Orthorhombic Sr2Ga2Se5 from first principles

This crystal was derived from Sr2In2O5 (Ima2) by replacing O by Se, then replacing In by Ga.

How was it computed?
VASP relaxed the cell in r2SCAN, with PBE PAW potentials (Ga_d, Se, Sr_sv), a 450 eV cutoff, Gaussian smearing of 0.02 eV. That geometry also served for G0W0@r2SCAN (VASP).

Computing times, on virtual CPUs of a shared Intel Xeon server
Method | k-points | One run
r2SCAN (VASP) | 3×3×3 | not given
r2SCAN (GPAW) | 3×3×3 | 13 min on 8 CPUs
mBEEF (VASP) | 3×3×3 | not given
HSE06 (VASP) | 2×2×2 | not given
G0W0@r2SCAN (VASP) | 2×2×2 | not given
evGW@r2SCAN (VASP) | 2×2×2 | not given
One run is the wall time to compute the 18-atom cell from scratch, at fixed geometry with those k-points, plus any analysis of its bands, orbitals and charges, which differs between methods.

A machine-learned potential finds that this structure, once disturbed, distorts and gains at least 54 meV per atom. The G0W0@r2SCAN gap is rough, as its basis and k-mesh aren't fully converged.

Where are the atoms?
The crystal is orthorhombic (Ima2). Its primitive cell in POSCAR format:
Sr2Ga2Se5
1.0
0 0 7.1743
0 7.7858 0
-8.8353 3.8929 3.5871
Se Sr Ga
10 4 4
Direct
0.6248 0.8746 0.5
0.1248 0.1254 0.5
0.2659 0.7598 0.9497
0.2156 0.2402 0.0503
0.7156 0.2095 0.0503
0.7659 0.7905 0.9497
0.5798 0.2161 0.7154
0.2952 0.7839 0.2846
0.7952 0.4315 0.2846
0.0798 0.5685 0.7154
0.1137 0.1477 0.7944
0.908 0.8523 0.2056
0.408 0.4421 0.2056
0.6137 0.5579 0.7944
0.5321 0 0
0.0321 0.5 0
0.278 0.8457 0.5
0.778 0.1543 0.5

What does the calculation predict?
Property | Method and value
Band gap (eV) | r2SCAN gives 0.51, G0W0@r2SCAN gives 1.08
Formation energy (eV/atom) | r2SCAN gives −1.324
Volume per atom (Å³) | r2SCAN gives 27.42
Harmonic-mean electron mass (m_e) | r2SCAN gives 0.324

In r2SCAN the gap is direct; the valence edge is mainly Se p; the conduction edge is mainly Se p and Ga s. evGW@r2SCAN tends to overestimate gaps. The self-consistent evGW@r2SCAN in the program VASP gives a band gap of 1.23 eV. PBEsol in the program GPAW disagrees on the band gap, giving 0.00 eV.

What is known of its stability?
At 0 K, the machine-learned potential PET-OMAD-S finds it unstable, with imaginary vibration at the zone centre (down to 36i cm⁻¹).